Relaxed structures: BiVO4

In BiVO4, one V atom in 4 was replaced by Ti, Nb or W. All runs used one cell of 24 atoms, in which the atoms and the lattice relaxed.

Ti substituting for V in BiVO4 (I41/a), 1 in 4, relaxed in r2SCAN:
24
Lattice="-3.6345 5.7404 0.0125 3.6345 5.7404 -0.0125 -0.0067 0 -7.2599" pbc="T T T"
O 1.285 6.266 -6.758
O 0.499 3.388 -6.694
Bi 2.72 4.396 -6.362
V -0.914 4.307 -6.349
O 1.306 9.129 -6.017
O -3.114 6.266 -5.941
O -0.57 5.224 -4.926
O -1.356 8.093 -4.846
V 0.883 1.432 -4.526
Bi 0.918 7.171 -4.507
O 2.284 5.255 -4.242
O -0.555 2.34 -4.146
O 0.61 9.108 -3.167
O -2.399 6.251 -3.097
Bi -0.911 4.228 -2.719
Ti -0.911 10.042 -2.719
O 1.203 3.368 -2.284
O 0.577 6.251 -2.342
O -1.268 2.34 -1.292
O 3.163 5.255 -1.222
Bi 0.894 1.43 -0.944
V 0.929 7.172 -0.925
O -0.466 8.093 -0.592
O -1.252 5.224 -0.512

Ti substituting for V in BiVO4 (I41/a), 1 in 4, relaxed in PBEsol:
24
Lattice="-3.6255 5.716 0.0098 3.6255 5.716 -0.0098 -0.012 0 -7.2388" pbc="T T T"
O 0.501 3.367 -6.678
O 1.269 6.238 -6.735
V -0.917 4.286 -6.331
Bi 2.709 4.356 -6.341
O 1.291 9.083 -5.995
O -3.102 6.238 -5.928
O -0.571 5.206 -4.912
O -1.34 8.067 -4.84
V 0.884 1.428 -4.513
Bi 0.914 7.144 -4.498
O 2.278 5.234 -4.229
O -0.553 2.336 -4.141
O 0.607 9.064 -3.154
O -2.389 6.217 -3.09
Bi -0.911 4.224 -2.712
Ti -0.911 9.998 -2.712
O 1.197 3.348 -2.28
O 0.568 6.217 -2.334
O -1.269 2.336 -1.284
O 3.151 5.234 -1.215
Bi 0.89 1.428 -0.936
V 0.92 7.144 -0.92
O -0.482 8.067 -0.584
O -1.25 5.206 -0.512

Nb substituting for V in BiVO4 (I41/a), 1 in 4, relaxed in r2SCAN:
24
Lattice="-3.6521 5.761 -0.0104 3.6521 5.761 0.0104 -0.0528 0 -7.3823" pbc="T T T"
O 1.281 6.318 -6.863
O 0.463 3.397 -6.828
V -0.959 4.314 -6.462
Bi 2.693 4.394 -6.452
O -3.2 6.318 -6.062
O 1.27 9.158 -6.086
O -0.603 5.239 -5.056
O -1.429 8.103 -4.891
Bi 0.862 7.206 -4.682
V 0.819 1.419 -4.587
O 2.239 5.288 -4.354
O -0.588 2.369 -4.212
O -2.574 6.202 -3.205
O 0.549 9.157 -3.209
Bi -0.933 4.219 -2.771
Nb 2.719 4.42 -2.761
O 1.237 3.396 -2.323
O 0.708 6.202 -2.337
O -1.277 2.369 -1.33
O 3.2 5.288 -1.167
Bi -2.728 7.206 -0.86
V 0.967 7.18 -0.944
O -0.436 8.103 -0.651
O -1.263 5.239 -0.486

Nb substituting for V in BiVO4 (I41/a), 1 in 4, relaxed in PBEsol:
24
Lattice="-3.6436 5.7365 -0.0023 3.6436 5.7365 0.0023 -0.0366 0 -7.345" pbc="T T T"
O 0.476 3.387 -6.79
O 1.277 6.28 -6.839
V -0.943 4.306 -6.427
Bi 2.701 4.347 -6.425
O 1.281 9.123 -6.062
O -3.163 6.28 -6.016
O -0.589 5.225 -5.012
O -1.402 8.091 -4.859
V 0.839 1.415 -4.562
Bi 0.883 7.175 -4.642
O 2.252 5.263 -4.33
O -0.57 2.351 -4.194
O -2.531 6.174 -3.159
O 0.569 9.103 -3.198
Bi -0.925 4.251 -2.755
Nb 2.719 4.372 -2.753
O 0.682 6.174 -2.351
O 1.225 3.366 -2.31
O -1.28 2.351 -1.315
O 3.186 5.263 -1.175
Bi -2.732 7.175 -0.868
V 0.955 7.151 -0.945
O -0.447 8.091 -0.65
O -1.261 5.225 -0.498

W substituting for V in BiVO4 (I41/a), 1 in 4, spin-polarized, relaxed in r2SCAN:
24
Lattice="-3.5981 5.777 -0.1124 3.5981 5.777 0.1124 -0.2578 0 -7.5221" pbc="T T T"
O 0.301 3.402 -6.971
O 1.096 6.377 -6.896
V -1.125 4.343 -6.61
Bi -1.125 10.044 -6.61
O -3.346 6.377 -6.324
O 1.047 9.179 -6.136
O -0.78 5.265 -5.207
O -1.492 8.072 -5.113
Bi 0.664 7.21 -4.849
V 0.645 1.393 -4.689
O 2.09 5.254 -4.389
O -0.718 2.451 -4.31
O -2.866 6.167 -3.382
O 0.345 9.274 -3.209
Bi -0.996 4.118 -2.849
W 2.602 4.639 -2.737
O 1.261 3.497 -2.376
O 0.873 6.167 -2.315
O -1.274 2.451 -1.387
O 3.114 5.254 -1.084
V 0.961 7.17 -0.897
Bi -2.657 7.21 -0.849
O -0.501 8.072 -0.585
O -1.212 5.265 -0.491

W substituting for V in BiVO4 (I41/a), 1 in 4, spin-polarized, relaxed in PBEsol:
24
Lattice="-3.5961 5.7388 -0.0746 3.5961 5.7388 0.0746 -0.1813 0 -7.4427" pbc="T T T"
O 0.365 3.386 -6.906
O 1.146 6.303 -6.853
V -1.058 4.327 -6.531
Bi -1.058 9.99 -6.531
O -3.261 6.303 -6.209
O 1.116 9.125 -6.081
O -0.696 5.23 -5.093
O -1.455 8.035 -5.011
Bi 0.74 7.176 -4.767
V 0.705 1.377 -4.632
O 2.157 5.251 -4.367
O -0.652 2.399 -4.259
O -2.738 6.101 -3.281
O 0.391 9.184 -3.177
Bi -0.967 4.221 -2.81
W 2.629 4.569 -2.735
O 1.271 3.446 -2.368
O 0.804 6.101 -2.338
O -1.282 2.399 -1.36
O 3.101 5.251 -1.103
V 0.957 7.116 -0.913
Bi -2.673 7.176 -0.853
O -0.478 8.035 -0.608
O -1.238 5.23 -0.526

W substituting for V in BiVO4 (I41/a), 1 in 4, spin-polarized, relaxed in r2SCAN+rVV10:
24
Lattice="-3.5863 5.7379 -0.1022 3.5863 5.7379 0.1022 -0.237 0 -7.4794" pbc="T T T"
O 0.313 3.38 -6.93
O 1.099 6.319 -6.859
V -1.104 4.324 -6.57
Bi -1.104 9.978 -6.57
O -3.307 6.319 -6.281
O 1.065 9.118 -6.108
O -0.764 5.234 -5.151
O -1.476 8.031 -5.069
Bi 0.687 7.167 -4.798
V 0.66 1.379 -4.661
O 2.107 5.228 -4.374
O -0.703 2.426 -4.284
O -2.823 6.114 -3.333
O 0.359 9.192 -3.188
Bi -0.985 4.137 -2.83
W 2.601 4.594 -2.728
O 1.256 3.455 -2.37
O 0.852 6.114 -2.328
O -1.268 2.426 -1.376
O 3.094 5.228 -1.082
V 0.955 7.117 -0.897
Bi -2.657 7.167 -0.862
O -0.495 8.031 -0.591
O -1.207 5.234 -0.51
